Relaxed structures: CuAl2O2S2

In CuAl2O2S2, one S atom in 8 was replaced by Cl or As. All runs used one cell of 28 atoms, in which the atoms and the lattice relaxed.

Cl substituting for S in CuAl2O2S2 (Imma), 1 in 8, relaxed in PBEsol (VASP):
28
Lattice="-5.9875 0 -0.0207 0 -7.0579 0 0.0294 0 8.5346" pbc="T T T"
Cl -4.609 -5.293 0.263
S -1.48 -5.293 0.354
O -3.015 -3.003 1.788
O -3.015 -0.526 1.788
Al -4.507 -1.764 2.1
Al -1.509 -1.764 2.125
Cu -0.167 -5.293 2.168
Cu -2.843 -5.293 2.299
O -0.017 -2.994 2.439
O -0.017 -0.535 2.439
S -4.432 -5.293 3.792
S -1.567 -5.293 4.051
Al 0.013 -3.509 4.281
Al 0.013 -0.02 4.281
S -4.415 -1.764 4.572
S -1.54 -1.764 4.62
O -5.92 -6.519 6.08
O -5.92 -4.068 6.08
Al -4.43 -5.293 6.292
Cu -2.994 -1.764 6.253
Al -1.441 -5.293 6.436
Cu -5.926 -1.764 6.501
O -2.975 -6.514 6.705
O -2.975 -4.072 6.705
S -4.493 -1.764 8.161
S -1.386 -1.764 8.169
Al -2.914 -3.518 8.503
Al -2.914 -0.011 8.503

As substituting for S in CuAl2O2S2 (Imma), 1 in 8, relaxed in PBEsol (VASP):
28
Lattice="-5.8509 0 0.0318 0 -7.2509 0 -0.0464 0 8.602" pbc="T T T"
Al -2.921 -3.569 0.027
Al -2.921 -0.056 0.027
As -4.585 -5.438 0.307
S -1.293 -5.438 0.377
O -2.907 -3.04 1.858
O -2.907 -0.585 1.858
Cu -5.857 -5.438 2.203
Cu -3.091 -5.438 2.193
Al -4.376 -1.813 2.191
Al -1.454 -1.813 2.17
O -5.849 -3.045 2.519
O -5.849 -0.581 2.519
S -1.596 -5.438 3.9
S -4.36 -5.438 3.995
Al -0.044 -3.613 4.298
Al -0.044 -0.013 4.298
S -4.364 -1.813 4.7
S -1.543 -1.813 4.674
O -0.037 -6.672 6.087
O -0.037 -4.204 6.087
Al -4.41 -5.438 6.423
Al -1.476 -5.438 6.443
Cu -2.944 -1.813 6.361
Cu -0.04 -1.813 6.564
O -2.927 -6.663 6.818
O -2.927 -4.213 6.818
S -4.475 -1.813 8.262
S -1.432 -1.813 8.259
